Relaxed structures: TiCrC2

One point defect at a time was put into TiCrC2: Ti vacancy; Cr vacancy; Ti-on-Cr antisite. The perfect cell has 28 atoms. Its lattice was held, and the atoms relaxed.

A neutral Ti vacancy in TiCrC2 (R-3m), 28-atom cell, relaxed in PBEsol (VASP):
{"group": "R-3", "cell": {"a": 7.752, "c": 14.427}, "sites": [["C", "6c", 0, 0, 0.2453], ["C", "18f", 0.0432, 0.8062, 0.4212], ["C", "18f", 0.0471, 0.8133, 0.9119], ["Cr", "3b", 0, 0, 0.5], ["Cr", "18f", 0.0622, 0.8323, 0.1609], ["Ti", "18f", 0.0506, 0.8078, 0.6686]]}
